Trigonal BiGaAsSb from first principles

BiGaAsSb was built from BiAlAsSb (R3m; itself made from GeSb by substitution) by replacing Al by Ga.

The DFT code relaxed the cell in PBEsol, with the DFT code's soft PAW datasets, plane waves to 420 eV, Gaussian smearing of 0.1 eV. A copy was also relaxed with the machine-learned potential MACE-MPA-0.

Computing times, on virtual CPUs of a shared Intel Xeon (Granite Rapids) server
Method | k-points | One run
PBEsol | 10×10×10 | 1.9 min on 1 CPU
r2SCAN+SOC | 10×10×10 | 7 min on 2 CPUs
MACE-MPA-0 | n/a | under 1 s on 1 CPU
One run is the wall time to compute the 4-atom cell from scratch, at fixed geometry with those k-points, plus any analysis of its bands, orbitals and charges, which differs between methods.

A machine-learned potential finds that this structure, once disturbed, distorts and gains at least 35 meV per atom. The density of states is a broadened average over interpolated bands, and can be 20% or more from the value at the Fermi level itself. In a related crystal, the mean Fermi velocity still moved on a denser k-mesh. The Fermi velocity is from interpolated bands, which at times puts it 10 to 20% too low.

The crystal is trigonal (R3m). Its primitive cell in POSCAR format:
BiGaAsSb
1.0
-4.0671 0 0
2.0335 -3.5222 0
2.0335 1.1741 6.8797
Ga As Sb Bi
1 1 1 1
Direct
0.9885 0.4942 0.4827
0.0065 0.0033 0.0098
0.5053 0.7526 0.2579
0.4998 0.2499 0.7496

Property | PBEsol | MACE-MPA-0
Formation energy (eV/atom) | 0.066 | 0.062
Volume per atom (Å³) | 24.64 | 25.74
Bulk modulus (GPa) | n/a | 39
Density of states at E_F (states/eV per atom) | 0.54 | n/a
Mean Fermi velocity (10⁵ m/s) | 11.2 | n/a

It has no band gap in PBEsol.

At 0 K, MACE-MPA-0 finds no imaginary vibration in a supercell of 16 atoms. In PBEsol it is unstable against its elements.